Crystal record: HfZrCuP (P21/m)

This crystal was modelled from HfZrNiP (P21/m; itself made from Zr2CoP by substitution) by replacing Ni by Cu.

We optimised the atoms and lattice with plane-wave PBE in VASP, keeping the symmetry. For comparison we relaxed it with the machine-learned potential MACE-MPA-0.

Computing times, on virtual CPUs of a shared server
Method | k-points | One run
PBE (VASP) | 8×11×6 | 2.5 min on 4 CPUs
MACE-MPA-0 | n/a | under 1 s on 1 CPU
One run is the wall time to compute the 8-atom cell from scratch, at fixed geometry with those k-points, plus any analysis of its bands, orbitals and charges, which differs between methods.

The density of states is a broadened average over interpolated bands, and can be 20% or more from the value at the Fermi level itself. The formation energy's elemental references include orthorhombic P.

Monoclinic, P21/m (No. 11), with a = 5.276 Å, b = 3.640 Å, c = 7.516 Å, β = 110.3°
P 2e (0.862, 1/4, 0.208)
Cu 2e (0.365, 1/4, 0.717)
Zr 2e (0.214, 3/4, 0.424)
Hf 2e (0.275, 1/4, 0.071)

At 0 K, MACE-MPA-0 finds no imaginary vibration in a supercell of 32 atoms.

Property | PBE | MACE-MPA-0
Formation energy (eV/atom) | −0.819 | −0.817
Volume per atom (Å³) | 16.92 | 16.66
Bulk modulus (GPa) | n/a | 158
Density of states at E_F (states/eV per atom) | 0.66 | n/a

It has no band gap in PBE, and the states at the Fermi level are mainly Zr d and Hf d.